RuNi3GeSi3 (Pm)

RuNi3GeSi3 was modelled from PtNi3GeSi3 (Pm; itself made from NiSi by substitution) by replacing Pt by Ru.

Structure relaxed by PBEsol in a DFT program. Relaxed separately: the machine-learned potential MACE-MPA-0.

Computing times, on virtual CPUs of a shared Intel Xeon (Granite Rapids) server
Method | k-points | One run
PBEsol | 8×11×7 | 2.1 min on 4 CPUs
r2SCAN | 8×11×7 | 6.1 min on 1 CPU
MACE-MPA-0 | n/a | under 1 s on 1 CPU
One run is the wall time to compute the 8-atom cell from scratch, at fixed geometry with those k-points, plus any analysis of its bands, orbitals and charges, which differs between methods.

The density of states is a broadened average over interpolated bands, and can be 20% or more from the value at the Fermi level itself. The properties listed below are for a state with no moment on Ni.

data_RuNi3GeSi3
_symmetry_space_group_name_H-M 'Pm'
_symmetry_Int_Tables_number 6
_cell_length_a 5.424
_cell_length_b 3.076
_cell_length_c 6.013
_cell_angle_alpha 90
_cell_angle_beta 90.15
_cell_angle_gamma 90
loop_
_atom_site_label
_atom_site_fract_x
_atom_site_fract_y
_atom_site_fract_z
Si1 0.1916 0 0.5584
Si2 0.3163 0.5 0.0719
Si3 0.6824 0 0.9388
Ni1 0.4969 0 0.3013
Ni2 0.4918 0.5 0.6955
Ni3 0.0109 0 0.1932
Ge1 0.8122 0.5 0.4284
Ru1 0.9978 0.5 0.8125

Formation energy (eV/atom): PBEsol gives −0.548, MACE-MPA-0 gives −0.483
Volume per atom (Å³): PBEsol gives 12.54, MACE-MPA-0 gives 12.95
Bulk modulus (GPa): MACE-MPA-0 gives 164
Density of states at E_F (states/eV per atom): PBEsol gives 0.24

It has no band gap in PBEsol, and the states at the Fermi level are mainly Ni d, Si p and Ru d.

At 0 K, MACE-MPA-0 finds no imaginary vibration in a supercell of 32 atoms.